Relaxed structures: AgTaF6

In AgTaF6, every Ag atom was replaced by Li, Na or Au. Each began in the structure of AgTaF6, and the atoms and the lattice relaxed within its symmetry.

AgTaF6 (P42/mcm), relaxed in PBEsol (our DFT code):
{"group": "P4_2/mcm", "cell": {"a": 5.011, "c": 9.419}, "sites": [["Ag", "2b", 0, 0, 0.25], ["F", "4i", 0.2306, 0.2306, 0], ["F", "8o", 0.3075, 0.3075, 0.3581], ["Ta", "2c", 0.5, 0.5, 0]]}

AgTaF6 (P42/mcm), relaxed in SG4 (VASP):
{"group": "P4_2/mcm", "cell": {"a": 5.042, "c": 9.516}, "sites": [["Ag", "2b", 0, 0, 0.25], ["F", "4i", 0.2316, 0.2316, 0], ["F", "8o", 0.308, 0.308, 0.3591], ["Ta", "2c", 0.5, 0.5, 0]]}

AgTaF6 (P42/mcm), relaxed in r2SCAN (our DFT code):
{"group": "P4_2/mcm", "cell": {"a": 5.009, "c": 9.374}, "sites": [["Ag", "2b", 0, 0, 0.25], ["F", "4i", 0.2303, 0.2303, 0], ["F", "8o", 0.308, 0.308, 0.3575], ["Ta", "2c", 0.5, 0.5, 0]]}

AgTaF6 (P42/mcm), relaxed in HSE06 (our DFT code):
{"group": "P4_2/mcm", "cell": {"a": 5.1, "c": 9.652}, "sites": [["Ag", "2b", 0, 0, 0.25], ["F", "4i", 0.2362, 0.2362, 0], ["F", "8o", 0.3115, 0.3115, 0.3617], ["Ta", "2c", 0.5, 0.5, 0]]}

AgTaF6 (P42/mcm), relaxed in r2SCAN0+SOC (our DFT code):
{"group": "P4_2/mcm", "cell": {"a": 5.011, "c": 9.378}, "sites": [["Ag", "2b", 0, 0, 0.25], ["F", "4i", 0.2323, 0.2323, 0], ["F", "8o", 0.3092, 0.3092, 0.3585], ["Ta", "2c", 0.5, 0.5, 0]]}

LiTaF6 (P42/mcm), unstable to distortion according to a learned potential, relaxed in SG4 (VASP):
{"group": "P4_2/mcm", "cell": {"a": 4.734, "c": 8.914}, "sites": [["F", "4i", 0.216, 0.216, 0], ["F", "8o", 0.2918, 0.2918, 0.3513], ["Li", "2b", 0, 0, 0.25], ["Ta", "2c", 0.5, 0.5, 0]]}

LiTaF6 (P42/mcm), unstable to distortion according to a learned potential, relaxed in r2SCAN (our DFT code):
{"group": "P4_2/mcm", "cell": {"a": 4.677, "c": 8.777}, "sites": [["F", "4i", 0.2137, 0.2137, 0], ["F", "8o", 0.2896, 0.2896, 0.3496], ["Li", "2b", 0, 0, 0.25], ["Ta", "2c", 0.5, 0.5, 0]]}

LiTaF6 (P42/mcm), unstable to distortion according to a learned potential, relaxed in HSE06 (our DFT code):
{"group": "P4_2/mcm", "cell": {"a": 4.731, "c": 8.953}, "sites": [["F", "4i", 0.2176, 0.2176, 0], ["F", "8o", 0.2927, 0.2927, 0.3525], ["Li", "2b", 0, 0, 0.25], ["Ta", "2c", 0.5, 0.5, 0]]}

LiTaF6 (P42/mcm), unstable to distortion according to a learned potential, relaxed in r2SCAN0+SOC (our DFT code):
{"group": "P4_2/mcm", "cell": {"a": 4.657, "c": 8.723}, "sites": [["F", "4i", 0.2144, 0.2144, 0], ["F", "8o", 0.2899, 0.2899, 0.3498], ["Li", "2b", 0, 0, 0.25], ["Ta", "2c", 0.5, 0.5, 0]]}

NaTaF6 (P42/mcm), relaxed in SG4 (VASP):
{"group": "P4_2/mcm", "cell": {"a": 4.978, "c": 9.382}, "sites": [["F", "4i", 0.2283, 0.2283, 0], ["F", "8o", 0.3048, 0.3048, 0.3577], ["Na", "2b", 0, 0, 0.25], ["Ta", "2c", 0.5, 0.5, 0]]}

NaTaF6 (P42/mcm), relaxed in r2SCAN0+SOC (our DFT code):
{"group": "P4_2/mcm", "cell": {"a": 4.875, "c": 9.096}, "sites": [["F", "4i", 0.2252, 0.2252, 0], ["F", "8o", 0.3023, 0.3023, 0.3551], ["Na", "2b", 0, 0, 0.25], ["Ta", "2c", 0.5, 0.5, 0]]}

AuTaF6 (P42/mcm), unstable to distortion according to a learned potential, relaxed in SG4 (VASP):
{"group": "P4_2/mcm", "cell": {"a": 5.067, "c": 9.573}, "sites": [["Au", "2b", 0, 0, 0.25], ["F", "4i", 0.2331, 0.2331, 0], ["F", "8o", 0.3092, 0.3092, 0.3596], ["Ta", "2c", 0.5, 0.5, 0]]}

AuTaF6 (P42/mcm), unstable to distortion according to a learned potential, relaxed in HSE06 (our DFT code):
{"group": "P4_2/mcm", "cell": {"a": 5.135, "c": 9.739}, "sites": [["Au", "2b", 0, 0, 0.25], ["F", "4i", 0.2381, 0.2381, 0], ["F", "8o", 0.313, 0.313, 0.3627], ["Ta", "2c", 0.5, 0.5, 0]]}

AuTaF6 (P42/mcm), unstable to distortion according to a learned potential, relaxed in r2SCAN0+SOC (our DFT code):
{"group": "P4_2/mcm", "cell": {"a": 5.048, "c": 9.499}, "sites": [["Au", "2b", 0, 0, 0.25], ["F", "4i", 0.2346, 0.2346, 0], ["F", "8o", 0.3111, 0.3111, 0.3598], ["Ta", "2c", 0.5, 0.5, 0]]}

AuTaF6 (P42/mcm), held on the lattice of AgTaF6, relaxed in PBEsol (our DFT code):
{"group": "P4_2/mcm", "cell": {"a": 5.011, "c": 9.419}, "sites": [["Au", "2b", 0, 0, 0.25], ["F", "4i", 0.2308, 0.2308, 0], ["F", "8o", 0.3082, 0.3082, 0.3576], ["Ta", "2c", 0.5, 0.5, 0]]}

AuTaF6 (P42/mcm), held on the lattice of AgTaF6, relaxed in SG4 (VASP):
{"group": "P4_2/mcm", "cell": {"a": 5.043, "c": 9.517}, "sites": [["Au", "2b", 0, 0, 0.25], ["F", "4i", 0.2319, 0.2319, 0], ["F", "8o", 0.3087, 0.3087, 0.3588], ["Ta", "2c", 0.5, 0.5, 0]]}

AuTaF6 (P42/mcm), held on the lattice of AgTaF6, relaxed in r2SCAN (our DFT code):
{"group": "P4_2/mcm", "cell": {"a": 5.009, "c": 9.375}, "sites": [["Au", "2b", 0, 0, 0.25], ["F", "4i", 0.2306, 0.2306, 0], ["F", "8o", 0.309, 0.309, 0.357], ["Ta", "2c", 0.5, 0.5, 0]]}

AuTaF6 (P42/mcm), held on the lattice of AgTaF6, relaxed in HSE06 (our DFT code):
{"group": "P4_2/mcm", "cell": {"a": 5.102, "c": 9.653}, "sites": [["Au", "2b", 0, 0, 0.25], ["F", "4i", 0.2365, 0.2365, 0], ["F", "8o", 0.3121, 0.3121, 0.3615], ["Ta", "2c", 0.5, 0.5, 0]]}

AuTaF6 (P42/mcm), held on the lattice of AgTaF6, relaxed in r2SCAN0+SOC (our DFT code):
{"group": "P4_2/mcm", "cell": {"a": 5.012, "c": 9.376}, "sites": [["Au", "2b", 0, 0, 0.25], ["F", "4i", 0.2327, 0.2327, 0], ["F", "8o", 0.3102, 0.3102, 0.3581], ["Ta", "2c", 0.5, 0.5, 0]]}
